Relaxed structures: HgAs2

Films of HgAs2 with (10-11) faces were cut to different thicknesses. Each has the bulk's composition, and bare surfaces. The in-plane lattice was held at the bulk's, and all atoms relaxed.

The (10-11) surface of HgAs2 (P-3m1), 5.6 Å film, relaxed in PBEsol (VASP):
6
Lattice="3.6986 0 0 -1.8493 6.5013 0 0 0 17.4022" pbc="T T F"
As 0 5.449 6.362
Hg 1.849 1.71 7.187
As 1.849 4.65 7.775
As 0 0.139 9.627
Hg 0 3.079 10.215
As 0 5.841 11.041

The (10-11) surface of HgAs2 (P-3m1), 8.4 Å film, relaxed in PBEsol (VASP):
9
Lattice="3.6986 0 0 -1.8493 6.5013 0 0 0 20.1867" pbc="T T F"
As 0 5.448 6.228
Hg 1.849 1.713 7.019
As 1.849 4.648 7.669
As 0 0.285 9.345
Hg 0 3.193 10.093
As 0 6.1 10.841
As 1.849 1.737 12.518
Hg 1.849 4.673 13.168
As 0 0.938 13.959

The (10-11) surface of HgAs2 (P-3m1), 11.1 Å film, relaxed in PBEsol (VASP):
12
Lattice="3.6986 0 0 -1.8493 6.5013 0 0 0 22.9711" pbc="T T F"
As 0 5.568 6.138
Hg 1.849 1.821 6.882
As 1.849 4.726 7.564
As 0 0.31 9.25
Hg 0 3.246 9.89
As 0 6.117 10.768
As 1.849 1.865 12.204
Hg 1.849 4.735 13.081
As 0 1.17 13.721
As 0 3.256 15.407
Hg 0 6.16 16.089
As 1.849 2.414 16.833

The (10-11) surface of HgAs2 (P-3m1), 13.9 Å film, relaxed in PBEsol (VASP):
15
Lattice="3.6986 0 0 -1.8493 6.5013 0 0 0 25.7556" pbc="T T F"
As 0 5.904 6.175
Hg 1.849 2.079 7.039
As 1.849 5.006 7.569
As 0 0.486 9.263
Hg 0 3.375 9.83
As 0 6.2 10.753
As 1.849 1.892 12.097
Hg 1.849 4.789 12.878
As 0 1.184 13.659
As 0 3.378 15.003
Hg 0 6.203 15.926
As 1.849 2.59 16.493
As 1.849 4.572 18.186
Hg 0 0.998 18.717
As 0 3.674 19.581
